Relaxed structures: PtNi2Co3

In PtNi2Co3, every Pt atom was replaced by Cu, Rh or Ag. Each began in the structure of PtNi2Co3, and the atoms and the lattice relaxed within its symmetry.

PtNi2Co3 (P4/mmm), spin-polarized, relaxed in r2SCAN:
{"group": "P4/mmm", "cell": {"a": 2.547, "c": 10.785}, "sites": [["Co", "1d", 0.5, 0.5, 0.5], ["Co", "2h", 0.5, 0.5, 0.1804], ["Ni", "2g", 0, 0, 0.3408], ["Pt", "1a", 0, 0, 0]]}

PtNi2Co3 (P4/mmm), spin-polarized, relaxed in HSE06 (doubtful: it relaxed to a cell whose proportions differ from the given one's by over 8%):
{"group": "P4/mmm", "cell": {"a": 2.751, "c": 10.04}, "sites": [["Co", "1d", 0.5, 0.5, 0.5], ["Co", "2h", 0.5, 0.5, 0.1836], ["Ni", "2g", 0, 0, 0.3514], ["Pt", "1a", 0, 0, 0]]}

CuNi2Co3 (P4/mmm), spin-polarized, relaxed in PBEsol:
{"group": "P4/mmm", "cell": {"a": 2.431, "c": 10.732}, "sites": [["Co", "1d", 0.5, 0.5, 0.5], ["Co", "2h", 0.5, 0.5, 0.1721], ["Cu", "1a", 0, 0, 0], ["Ni", "2g", 0, 0, 0.3351]]}

CuNi2Co3 (P4/mmm), spin-polarized, relaxed in r2SCAN+rVV10:
{"group": "P4/mmm", "cell": {"a": 2.425, "c": 10.937}, "sites": [["Co", "1d", 0.5, 0.5, 0.5], ["Co", "2h", 0.5, 0.5, 0.1725], ["Cu", "1a", 0, 0, 0], ["Ni", "2g", 0, 0, 0.3361]]}

CuNi2Co3 (P4/mmm), spin-polarized, relaxed in HSE06:
{"group": "P4/mmm", "cell": {"a": 2.491, "c": 11.153}, "sites": [["Co", "1d", 0.5, 0.5, 0.5], ["Co", "2h", 0.5, 0.5, 0.1766], ["Cu", "1a", 0, 0, 0], ["Ni", "2g", 0, 0, 0.3415]]}

RhNi2Co3 (P4/mmm), spin-polarized, relaxed in PBEsol:
{"group": "P4/mmm", "cell": {"a": 2.506, "c": 10.575}, "sites": [["Co", "1d", 0.5, 0.5, 0.5], ["Co", "2h", 0.5, 0.5, 0.1771], ["Ni", "2g", 0, 0, 0.3389], ["Rh", "1a", 0, 0, 0]]}

RhNi2Co3 (P4/mmm), spin-polarized, relaxed in r2SCAN+rVV10:
{"group": "P4/mmm", "cell": {"a": 2.521, "c": 10.647}, "sites": [["Co", "1d", 0.5, 0.5, 0.5], ["Co", "2h", 0.5, 0.5, 0.1772], ["Ni", "2g", 0, 0, 0.3377], ["Rh", "1a", 0, 0, 0]]}

RhNi2Co3 (P4/mmm), spin-polarized, relaxed in HSE06 (doubtful: it relaxed to a cell whose proportions differ from the given one's by over 8%):
{"group": "P4/mmm", "cell": {"a": 2.697, "c": 9.904}, "sites": [["Co", "1d", 0.5, 0.5, 0.5], ["Co", "2h", 0.5, 0.5, 0.176], ["Ni", "2g", 0, 0, 0.3405], ["Rh", "1a", 0, 0, 0]]}

AgNi2Co3 (P4/mmm), spin-polarized, relaxed in PBEsol:
{"group": "P4/mmm", "cell": {"a": 2.516, "c": 10.926}, "sites": [["Ag", "1a", 0, 0, 0], ["Co", "1d", 0.5, 0.5, 0.5], ["Co", "2h", 0.5, 0.5, 0.1906], ["Ni", "2g", 0, 0, 0.3437]]}

AgNi2Co3 (P4/mmm), spin-polarized, relaxed in r2SCAN+rVV10:
{"group": "P4/mmm", "cell": {"a": 2.504, "c": 11.228}, "sites": [["Ag", "1a", 0, 0, 0], ["Co", "1d", 0.5, 0.5, 0.5], ["Co", "2h", 0.5, 0.5, 0.1904], ["Ni", "2g", 0, 0, 0.3453]]}

AgNi2Co3 (P4/mmm), spin-polarized, relaxed in HSE06:
{"group": "P4/mmm", "cell": {"a": 2.582, "c": 11.377}, "sites": [["Ag", "1a", 0, 0, 0], ["Co", "1d", 0.5, 0.5, 0.5], ["Co", "2h", 0.5, 0.5, 0.1937], ["Ni", "2g", 0, 0, 0.3518]]}

CuNi2Co3 (P4/mmm), held on the lattice of PtNi2Co3, spin-polarized, relaxed in r2SCAN:
{"group": "P4/mmm", "cell": {"a": 2.547, "c": 10.789}, "sites": [["Co", "1d", 0.5, 0.5, 0.5], ["Co", "2h", 0.5, 0.5, 0.1728], ["Cu", "1a", 0, 0, 0], ["Ni", "2g", 0, 0, 0.3364]]}

CuNi2Co3 (P4/mmm), held on the lattice of PtNi2Co3, spin-polarized, relaxed in PBEsol:
{"group": "P4/mmm", "cell": {"a": 2.544, "c": 10.524}, "sites": [["Co", "1d", 0.5, 0.5, 0.5], ["Co", "2h", 0.5, 0.5, 0.1725], ["Cu", "1a", 0, 0, 0], ["Ni", "2g", 0, 0, 0.3348]]}

CuNi2Co3 (P4/mmm), held on the lattice of PtNi2Co3, spin-polarized, relaxed in r2SCAN+rVV10:
{"group": "P4/mmm", "cell": {"a": 2.54, "c": 10.737}, "sites": [["Co", "1d", 0.5, 0.5, 0.5], ["Co", "2h", 0.5, 0.5, 0.1725], ["Cu", "1a", 0, 0, 0], ["Ni", "2g", 0, 0, 0.3363]]}
